Relaxed structures: Mo4S6SeTe

One point defect at a time was put into Mo4S6SeTe: S vacancy (site 2 of 6); Mo vacancy (site 2 of 4); Se interstitial. The perfect cell has 36 atoms. Its lattice was held, and the atoms relaxed.

A neutral S vacancy (site 2 of 6) in Mo4S6SeTe (P3m1), 36-atom cell, relaxed in PBE+D3(BJ) (VASP):
{"group": "P31m", "cell": {"a": 5.551, "c": 24.69}, "sites": [["Mo", "1a", 0, 0, 0.3643], ["Mo", "1a", 0, 0, 0.8717], ["Mo", "2b", "1/3", "2/3", 0.3645], ["Mo", "2b", "1/3", "2/3", 0.8717], ["Mo", "3c", 0, 0.6625, 0.6305], ["Mo", "3c", 0, 0.6667, 0.1244], ["S", "1a", 0, 0, 0.0618], ["S", "1a", 0, 0, 0.1871], ["S", "1a", 0, 0, 0.5711], ["S", "2b", "1/3", "2/3", 0.0618], ["S", "2b", "1/3", "2/3", 0.187], ["S", "2b", "1/3", "2/3", 0.5674], ["S", "2b", "1/3", "2/3", 0.6932], ["S", "3c", 0, 0.6665, 0.3032], ["S", "3c", 0, 0.6668, 0.8096], ["Se", "3c", 0, 0.6667, 0.9412], ["Te", "3c", 0, 0.6672, 0.4443]]}

A neutral Se interstitial in Mo4S6SeTe (P3m1), 36-atom cell, relaxed in PBE+D3(BJ) (VASP):
37
Lattice="4.8073 2.7755 0 4.8073 -2.7755 0 0 0 -24.6895" pbc="T T T"
Se 4.356 -1.185 -23.453
Se 2.753 1.589 -23.454
Se 5.959 1.589 -23.453
Mo 2.747 -0.264 -21.762
Mo 5.952 -0.265 -21.762
Mo 4.349 2.511 -21.764
S 4.345 -1.194 -20.245
S 2.744 1.584 -20.243
S 5.946 1.584 -20.245
S 2.595 -0.356 -17.677
S 5.796 -0.35 -17.677
S 4.201 2.426 -17.634
Mo 4.191 -1.23 -16.126
Mo 2.552 1.473 -16.136
Mo 5.838 1.469 -16.126
S 4.198 2.423 -14.689
S 2.587 -0.355 -14.56
S 5.793 -0.357 -14.56
Te 3.431 1.981 -12.335
Te 4.594 -1.05 -10.314
Te 6.195 1.728 -10.314
Se 2.959 1.708 -9.813
Mo 2.989 -0.208 -8.273
Mo 6.121 -0.083 -8.273
Mo 4.645 2.682 -8.29
S 4.585 -1.062 -6.761
S 2.977 1.719 -6.827
S 6.18 1.726 -6.761
S 1.277 0.737 -4.399
S 4.477 0.737 -4.4
S 7.684 0.733 -4.4
Mo 2.872 -0.193 -2.872
Mo 6.076 -0.192 -2.872
Mo 4.474 2.583 -2.873
S 1.264 0.73 -1.346
S 4.469 0.73 -1.346
S 7.674 0.729 -1.346
